Relaxed structures: Fe2Pt3Al

One point defect at a time was put into Fe2Pt3Al: Al vacancy; Al-on-Fe antisite (site 1 of 3). The perfect cell has 36 atoms. Its lattice was held, and the atoms relaxed.

Fe2Pt3Al (Cmmm), spin-polarized, relaxed in PBEsol:
{"group": "Cmmm", "cell": {"a": 3.883, "b": 11.668, "c": 7.246}, "sites": [["Al", "4j", 0, 0.3411, 0.5], ["Fe", "2a", 0, 0, 0], ["Fe", "2d", 0, 0, 0.5], ["Fe", "4i", 0, 0.3318, 0], ["Pt", "4l", 0, 0.5, 0.2447], ["Pt", "8n", 0, 0.1664, 0.2557]]}

A neutral Al vacancy in Fe2Pt3Al (Cmmm), 36-atom cell, spin-polarized, relaxed in PBEsol:
35
Lattice="3.8827 0 -7.2458 -5.824 -5.8342 0 -5.824 5.8342 0" pbc="T T T"
Fe -1.955 -1.946 -7.221
Fe -0.003 0.003 -7.244
Fe -5.799 1.928 -7.211
Pt -5.823 -0.027 -5.451
Pt -0.007 1.942 -5.482
Pt -3.902 -1.942 -5.416
Pt 0 -1.94 -5.378
Pt -1.945 0.009 -5.424
Pt 1.942 0.005 -5.433
Pt -1.925 3.886 -5.433
Pt -1.955 -3.9 -5.335
Pt -3.867 1.934 -5.337
Al -4.017 -3.845 -3.628
Al -1.957 -1.87 -3.621
Fe -7.691 -0.096 -3.63
Fe -3.957 -0.096 -3.616
Fe 0 0.055 -3.623
Al -5.824 1.856 -3.623
Al -1.807 1.989 -3.618
Al -3.867 3.964 -3.625
Pt -7.782 1.934 -1.909
Pt -3.869 1.934 -1.911
Pt -5.824 3.894 -1.868
Pt -5.817 -3.892 -1.763
Pt -7.746 -1.942 -1.83
Pt -3.899 -1.948 -1.812
Pt -9.703 0.009 -1.822
Pt -5.825 -0.027 -1.795
Pt -1.942 0.005 -1.813
Fe -5.821 -5.831 -0.002
Fe -7.765 0.023 0
Fe -5.849 1.928 -0.035
Fe -1.941 1.942 0
Fe -7.765 3.862 0
Fe -3.869 3.889 -0.025

A neutral Al-on-Fe antisite (site 1 of 3) in Fe2Pt3Al (Cmmm), 36-atom cell, spin-polarized, relaxed in PBEsol:
{"group": "C2/m", "cell": {"a": 11.648, "b": 11.668, "c": 8.221, "beta": 118.18}, "sites": [["Al", "2a", 0, 0, 0], ["Al", "4h", 0, 0.1569, 0.5], ["Al", "8j", 0.1697, 0.342, 0.5049], ["Fe", "2d", 0, 0.5, 0.5], ["Fe", "4g", 0, 0.3365, 0], ["Fe", "4i", 0.1604, 0.5, 0.9995], ["Fe", "4i", 0.1636, 0, 0.4938], ["Fe", "8j", 0.1734, 0.1756, 0.0001], ["Pt", "4i", 0.0838, 0.5, 0.2504], ["Pt", "4i", 0.0887, 0, 0.7624], ["Pt", "4i", 0.246, 0, 0.2357], ["Pt", "8j", 0.0793, 0.3335, 0.7404], ["Pt", "8j", 0.0825, 0.167, 0.2488], ["Pt", "8j", 0.2472, 0.166, 0.74]]}
